Relaxed structures: Hf2V2S3Se5

In a sheet of Hf2V2S3Se5, a fraction x of the Hf atoms was replaced by Zr. Every composition used one cell of 12 atoms with 2 of these sites, and the atoms and the in-plane lattice relaxed.

A sheet of HfZrV2S3Se5, spin-polarized, relaxed in PBEsol (VASP):
12
Lattice="3.4529 0 0 0 12.0038 0 0 0 16.3136" pbc="T T F"
Se 0 4.205 6.517
Se 1.726 7.036 6.574
S 1.726 0.987 6.655
S 0 9.779 6.777
Hf 1.726 3.047 8.136
V 0 6.187 8.149
Zr 0 11.886 8.11
V 1.726 8.871 8.159
S 0 2.026 9.598
Se 1.726 5.177 9.684
Se 0 7.996 9.748
Se 1.726 10.827 9.818

A sheet of Zr2V2S3Se5, spin-polarized, relaxed in PBEsol (VASP):
12
Lattice="3.4621 0 0 0 12.0254 0 0 0 16.3168" pbc="T T F"
Se 0 4.234 6.502
S 1.731 0.97 6.648
Se 1.731 7.047 6.582
S 0 9.791 6.783
Zr 1.731 3.066 8.14
Zr 0 11.911 8.106
V 0 6.191 8.156
V 1.731 8.884 8.16
S 0 2.007 9.607
Se 1.731 5.206 9.701
Se 0 8.015 9.748
Se 1.731 10.843 9.811
